Relaxed structures: Hf2InC

Hydrostatic pressure was applied to Hf2InC. The atoms and the lattice relaxed at each pressure.

Hf2InC (P63/mmc), relaxed in TPSS (VASP):
{"group": "P6_3/mmc", "cell": {"a": 3.307, "c": 14.796}, "sites": [["C", "2a", 0, 0, 0], ["Hf", "4f", "1/3", "2/3", 0.5825], ["In", "2c", "1/3", "2/3", 0.25]]}

Hf2InC (P63/mmc), relaxed in MS0 (VASP):
{"group": "P6_3/mmc", "cell": {"a": 3.295, "c": 14.73}, "sites": [["C", "2a", 0, 0, 0], ["Hf", "4f", "1/3", "2/3", 0.5821], ["In", "2c", "1/3", "2/3", 0.25]]}

Hf2InC (P63/mmc), relaxed in HISS (our DFT code):
{"group": "P6_3/mmc", "cell": {"a": 3.307, "c": 14.772}, "sites": [["C", "2a", 0, 0, 0], ["Hf", "4f", "1/3", "2/3", 0.5823], ["In", "2c", "1/3", "2/3", 0.25]]}

Hf2InC (P63/mmc), at 4 GPa, relaxed in r2SCAN (our DFT code):
{"group": "P6_3/mmc", "cell": {"a": 3.285, "c": 14.653}, "sites": [["C", "2a", 0, 0, 0], ["Hf", "4f", "1/3", "2/3", 0.583], ["In", "2c", "1/3", "2/3", 0.25]]}

Hf2InC (P63/mmc), at 4 GPa, relaxed in PBEsol (our DFT code):
{"group": "P6_3/mmc", "cell": {"a": 3.261, "c": 14.565}, "sites": [["C", "2a", 0, 0, 0], ["Hf", "4f", "1/3", "2/3", 0.5832], ["In", "2c", "1/3", "2/3", 0.25]]}

Hf2InC (P63/mmc), at 4 GPa, relaxed in LDA (VASP):
{"group": "P6_3/mmc", "cell": {"a": 3.239, "c": 14.44}, "sites": [["C", "2a", 0, 0, 0], ["Hf", "4f", "1/3", "2/3", 0.5834], ["In", "2c", "1/3", "2/3", 0.25]]}

Hf2InC (P63/mmc), at 4 GPa, relaxed in TPSS (VASP):
{"group": "P6_3/mmc", "cell": {"a": 3.278, "c": 14.646}, "sites": [["C", "2a", 0, 0, 0], ["Hf", "4f", "1/3", "2/3", 0.5833], ["In", "2c", "1/3", "2/3", 0.25]]}

Hf2InC (P63/mmc), at 4 GPa, relaxed in MS0 (VASP):
{"group": "P6_3/mmc", "cell": {"a": 3.267, "c": 14.59}, "sites": [["C", "2a", 0, 0, 0], ["Hf", "4f", "1/3", "2/3", 0.5829], ["In", "2c", "1/3", "2/3", 0.25]]}

Hf2InC (P63/mmc), at 4 GPa, relaxed in HSE06 (our DFT code):
{"group": "P6_3/mmc", "cell": {"a": 3.287, "c": 14.673}, "sites": [["C", "2a", 0, 0, 0], ["Hf", "4f", "1/3", "2/3", 0.5829], ["In", "2c", "1/3", "2/3", 0.25]]}

Hf2InC (P63/mmc), at 8 GPa, relaxed in r2SCAN (our DFT code):
{"group": "P6_3/mmc", "cell": {"a": 3.259, "c": 14.527}, "sites": [["C", "2a", 0, 0, 0], ["Hf", "4f", "1/3", "2/3", 0.5837], ["In", "2c", "1/3", "2/3", 0.25]]}

Hf2InC (P63/mmc), at 8 GPa, relaxed in PBEsol (our DFT code):
{"group": "P6_3/mmc", "cell": {"a": 3.236, "c": 14.439}, "sites": [["C", "2a", 0, 0, 0], ["Hf", "4f", "1/3", "2/3", 0.5838], ["In", "2c", "1/3", "2/3", 0.25]]}

Hf2InC (P63/mmc), at 8 GPa, relaxed in LDA (VASP):
{"group": "P6_3/mmc", "cell": {"a": 3.215, "c": 14.325}, "sites": [["C", "2a", 0, 0, 0], ["Hf", "4f", "1/3", "2/3", 0.584], ["In", "2c", "1/3", "2/3", 0.25]]}

Hf2InC (P63/mmc), at 8 GPa, relaxed in TPSS (VASP):
{"group": "P6_3/mmc", "cell": {"a": 3.252, "c": 14.52}, "sites": [["C", "2a", 0, 0, 0], ["Hf", "4f", "1/3", "2/3", 0.5839], ["In", "2c", "1/3", "2/3", 0.25]]}

Hf2InC (P63/mmc), at 8 GPa, relaxed in MS0 (VASP):
{"group": "P6_3/mmc", "cell": {"a": 3.241, "c": 14.468}, "sites": [["C", "2a", 0, 0, 0], ["Hf", "4f", "1/3", "2/3", 0.5835], ["In", "2c", "1/3", "2/3", 0.25]]}

Hf2InC (P63/mmc), at 8 GPa, relaxed in HSE06 (our DFT code):
{"group": "P6_3/mmc", "cell": {"a": 3.262, "c": 14.545}, "sites": [["C", "2a", 0, 0, 0], ["Hf", "4f", "1/3", "2/3", 0.5835], ["In", "2c", "1/3", "2/3", 0.25]]}

Hf2InC (P63/mmc), at 12 GPa, relaxed in r2SCAN (our DFT code):
{"group": "P6_3/mmc", "cell": {"a": 3.236, "c": 14.415}, "sites": [["C", "2a", 0, 0, 0], ["Hf", "4f", "1/3", "2/3", 0.5842], ["In", "2c", "1/3", "2/3", 0.25]]}

Hf2InC (P63/mmc), at 12 GPa, relaxed in PBEsol (our DFT code):
{"group": "P6_3/mmc", "cell": {"a": 3.213, "c": 14.33}, "sites": [["C", "2a", 0, 0, 0], ["Hf", "4f", "1/3", "2/3", 0.5844], ["In", "2c", "1/3", "2/3", 0.25]]}

Hf2InC (P63/mmc), at 12 GPa, relaxed in LDA (VASP):
{"group": "P6_3/mmc", "cell": {"a": 3.193, "c": 14.222}, "sites": [["C", "2a", 0, 0, 0], ["Hf", "4f", "1/3", "2/3", 0.5846], ["In", "2c", "1/3", "2/3", 0.25]]}

Hf2InC (P63/mmc), at 12 GPa, relaxed in TPSS (VASP):
{"group": "P6_3/mmc", "cell": {"a": 3.229, "c": 14.411}, "sites": [["C", "2a", 0, 0, 0], ["Hf", "4f", "1/3", "2/3", 0.5844], ["In", "2c", "1/3", "2/3", 0.25]]}

Hf2InC (P63/mmc), at 12 GPa, relaxed in MS0 (VASP):
{"group": "P6_3/mmc", "cell": {"a": 3.218, "c": 14.352}, "sites": [["C", "2a", 0, 0, 0], ["Hf", "4f", "1/3", "2/3", 0.5841], ["In", "2c", "1/3", "2/3", 0.25]]}

Hf2InC (P63/mmc), at 12 GPa, relaxed in HSE06 (our DFT code):
{"group": "P6_3/mmc", "cell": {"a": 3.238, "c": 14.433}, "sites": [["C", "2a", 0, 0, 0], ["Hf", "4f", "1/3", "2/3", 0.5841], ["In", "2c", "1/3", "2/3", 0.25]]}

Hf2InC (P63/mmc), at 16 GPa, relaxed in r2SCAN (our DFT code):
{"group": "P6_3/mmc", "cell": {"a": 3.214, "c": 14.315}, "sites": [["C", "2a", 0, 0, 0], ["Hf", "4f", "1/3", "2/3", 0.5847], ["In", "2c", "1/3", "2/3", 0.25]]}

Hf2InC (P63/mmc), at 16 GPa, relaxed in PBEsol (our DFT code):
{"group": "P6_3/mmc", "cell": {"a": 3.191, "c": 14.232}, "sites": [["C", "2a", 0, 0, 0], ["Hf", "4f", "1/3", "2/3", 0.5849], ["In", "2c", "1/3", "2/3", 0.25]]}

Hf2InC (P63/mmc), at 16 GPa, relaxed in LDA (VASP):
{"group": "P6_3/mmc", "cell": {"a": 3.173, "c": 14.131}, "sites": [["C", "2a", 0, 0, 0], ["Hf", "4f", "1/3", "2/3", 0.585], ["In", "2c", "1/3", "2/3", 0.25]]}

Hf2InC (P63/mmc), at 16 GPa, relaxed in TPSS (VASP):
{"group": "P6_3/mmc", "cell": {"a": 3.207, "c": 14.314}, "sites": [["C", "2a", 0, 0, 0], ["Hf", "4f", "1/3", "2/3", 0.5849], ["In", "2c", "1/3", "2/3", 0.25]]}

Hf2InC (P63/mmc), at 16 GPa, relaxed in MS0 (VASP):
{"group": "P6_3/mmc", "cell": {"a": 3.197, "c": 14.255}, "sites": [["C", "2a", 0, 0, 0], ["Hf", "4f", "1/3", "2/3", 0.5846], ["In", "2c", "1/3", "2/3", 0.25]]}

Hf2InC (P63/mmc), at 16 GPa, relaxed in HSE06 (our DFT code):
{"group": "P6_3/mmc", "cell": {"a": 3.217, "c": 14.332}, "sites": [["C", "2a", 0, 0, 0], ["Hf", "4f", "1/3", "2/3", 0.5846], ["In", "2c", "1/3", "2/3", 0.25]]}

Hf2InC (P63/mmc), at 16 GPa, relaxed in HISS (our DFT code):
{"group": "P6_3/mmc", "cell": {"a": 3.212, "c": 14.308}, "sites": [["C", "2a", 0, 0, 0], ["Hf", "4f", "1/3", "2/3", 0.5845], ["In", "2c", "1/3", "2/3", 0.25]]}
